Crystal record: Hf3Nb3Al2C4 (P3m1)

This crystal was modelled from Ta3Nb3Al2C4 (P3m1; itself made from Nb3AlC2 by substitution) by replacing Ta by Hf.

We optimised the atoms and lattice with plane-wave PBE in VASP, keeping the symmetry. For comparison we relaxed it with the machine-learned potential PET-MAD-S 1.6 and PBEsol (GPAW).

Computing times, on virtual CPUs of a shared server
Method | k-points | One run
PBE (VASP) | 13×13×2 | not given
PBEsol (GPAW) | 13×13×2 | 1.9 min on 8 CPUs
r2SCAN (GPAW) | 13×13×2 | 5.2 min on 8 CPUs
PET-MAD-S 1.6 | n/a | under 1 s on 1 CPU
One run is the wall time to compute the 12-atom cell from scratch, at fixed geometry with those k-points, plus any analysis of its bands, orbitals and charges, which differs between methods.

The density of states is a broadened average over interpolated bands, and can be 20% or more from the value at the Fermi level itself. The formation energy's elemental references include diamond-cubic C.

The crystal is trigonal (P3m1). Its primitive cell in extended XYZ format, in Å:
12
Lattice="1.603 -2.7766 0 1.603 2.7766 0 0 0 19.2864" pbc="T T T"
C 1.603 0.926 8.205
C 1.603 -0.926 17.962
C 1.603 0.926 1.459
C 1.603 -0.926 10.999
Al 0 0 14.381
Al 0 0 4.835
Nb 1.603 -0.926 7.028
Nb 1.603 0.926 12.159
Nb 1.603 -0.926 2.627
Hf 1.603 0.926 16.744
Hf 0 0 9.594
Hf 0 0 0.083

At 0 K, PET-MAD-S 1.6 finds no imaginary vibration in a supercell of 48 atoms.

Formation energy (eV/atom): PBE gives −0.755, PET-MAD-S 1.6 gives −0.819, PBEsol gives −0.755
Volume per atom (Å³): PBE gives 14.31, PET-MAD-S 1.6 gives 14.08, PBEsol gives 13.99
Bulk modulus (GPa): PET-MAD-S 1.6 gives 177
Density of states within 0.4 eV of E_F (states/eV per atom): PBE gives 0.33, PBEsol gives 0.32

It has no band gap in PBE, and the states at the Fermi level are mainly Nb d and Hf d.